Computed properties of Ba3Hf2TiP6 (C2/m)

This crystal was modelled from BaZrP2 (R-3m) by replacing Zr by Ti, then replacing 66.7% of the Ti by Hf in an ordered pattern.

Method
We optimised the atoms and lattice with plane-wave r2SCAN, keeping the symmetry. For comparison we relaxed it with the hybrid HSE06 and PBEsol.

Computing times, on virtual CPUs of a shared AMD EPYC server
Method | k-points | One run
r2SCAN | 6×6×4 | 2.3 min on 1 CPU
PBEsol | 6×6×4 | 74 s on 1 CPU
HSE06 | 6×6×4 | 88 s on 8 CPUs
One run is the wall time to compute the 12-atom cell from scratch, at fixed geometry with those k-points, plus any analysis of its bands, orbitals and charges, which differs between methods.

The formation energy's elemental references include orthorhombic P. HSE06 tends to make a metal's bands too wide and its moments too large, so a GGA is often nearer to measurement. The density of states is a broadened average over interpolated bands, and can be 20% or more from the value at the Fermi level itself.

Structure
The crystal is monoclinic (C2/m). Its primitive cell in POSCAR format:
Ba3Hf2TiP6
1.0
-0.0027 6.8094 -0.0005
-5.9011 3.407 -0.0011
-1.966 1.1351 7.1738
P Hf Ti Ba
6 2 1 3
Direct
0.3401 0.103 0.6909
0.6667 0.4294 0.6922
0.9933 0.7764 0.6909
0.3401 0.5569 0.3091
0.6667 0.9039 0.3078
0.9933 0.2303 0.3091
0.9995 0.5002 0.5
0.3338 0.8331 0.5
0.6667 0.1667 0.5
0.0026 0.9987 0
0.3307 0.3346 0
0.6667 0.6667 0

Properties
Property | Method and value
Formation energy (eV/atom) | r2SCAN gives −1.241, HSE06 gives −1.193, PBEsol gives −1.095
Volume per atom (Å³) | r2SCAN gives 24.02, HSE06 gives 23.86, PBEsol gives 22.96
Bulk modulus (GPa) | PBEsol gives 77
Density of states within 0.4 eV of E_F (states/eV per atom) | r2SCAN gives 0.19, HSE06 gives 0.12, PBEsol gives 0.27
Shear modulus (GPa) | PBEsol gives 43

It has no band gap in r2SCAN. It has none in HSE06 either.

Stability
At 0 K, r2SCAN finds no imaginary vibration at the zone centre. Its r2SCAN energy of mixing from BaTiP2 and BaHfP2 in the R-3m structure is +8 meV/atom.